Relaxed structures: Ge7S2Se5

In Ge7S2Se5, every Ge atom was replaced by Sn or Pb. Each began in the structure of Ge7S2Se5, and the atoms and the lattice relaxed within its symmetry.

Sn7S2Se5 (C2/m), held on the lattice of Ge7S2Se5, relaxed in PBEsol (GPAW):
{"group": "C2/m", "cell": {"a": 16.928, "b": 3.889, "c": 9.514, "beta": 112.0}, "sites": [["S", "4i", 0.0683, 0.5, 0.2041], ["Se", "2c", 0, 0, 0.5], ["Se", "4i", 0.1464, 0, 0.9335], ["Se", "4i", 0.207, 0.5, 0.6295], ["Sn", "2a", 0, 0, 0], ["Sn", "4i", 0.0689, 0.5, 0.7186], ["Sn", "4i", 0.138, 0, 0.4106], ["Sn", "4i", 0.2144, 0.5, 0.1529]]}
